Relaxed structures: SnHfSiO6

In SnHfSiO6, a fraction x of the Sn atoms was replaced by Zr. Every composition used one cell of 18 atoms with 2 of these sites, and the atoms and the lattice relaxed.

SnHfSiO6 (P2), relaxed in PBEsol (SIESTA):
{"group": "P2", "cell": {"a": 5.566, "b": 6.309, "c": 5.726, "beta": 117.11}, "sites": [["Hf", "1c", 0.5, 0.6579, 0], ["O", "2e", 0.1905, 0.8371, 0.8112], ["O", "2e", 0.2263, 0.1831, 0.3911], ["O", "2e", 0.4587, 0.4793, 0.2517], ["Si", "1d", 0.5, 0.3297, 0.5], ["Sn", "1b", 0, 0.0136, 0.5]]}

ZrSnHf2Si2O12 (C2), unstable to distortion according to a learned potential, relaxed in PBEsol (SIESTA):
{"group": "C2", "cell": {"a": 11.233, "b": 12.703, "c": 5.907, "beta": 120.71}, "sites": [["Hf", "2a", 0, 0.4143, 0], ["Hf", "2a", 0, 0.9306, 0], ["O", "4c", 0.056, 0.3244, 0.8083], ["O", "4c", 0.0564, 0.8421, 0.8048], ["O", "4c", 0.1495, 0.0202, 0.2444], ["O", "4c", 0.1514, 0.5002, 0.2515], ["O", "4c", 0.154, 0.666, 0.539], ["O", "4c", 0.1651, 0.147, 0.6315], ["Si", "4c", 0.2489, 0.584, 0.4837], ["Sn", "2b", 0, 0.2356, 0.5], ["Zr", "2b", 0, 0.7515, 0.5]]}

ZrHfSiO6 (P2), relaxed in LDA (VASP):
{"group": "P2", "cell": {"a": 5.662, "b": 6.353, "c": 5.697, "beta": 116.78}, "sites": [["Hf", "1b", 0, 0.3451, 0.5], ["O", "2e", 0.1978, 0.1679, 0.7981], ["O", "2e", 0.2459, 0.5181, 0.4407], ["O", "2e", 0.4392, 0.8138, 0.2468], ["Si", "1d", 0.5, 0.6661, 0.5], ["Zr", "1c", 0.5, 0.9891, 0]]}
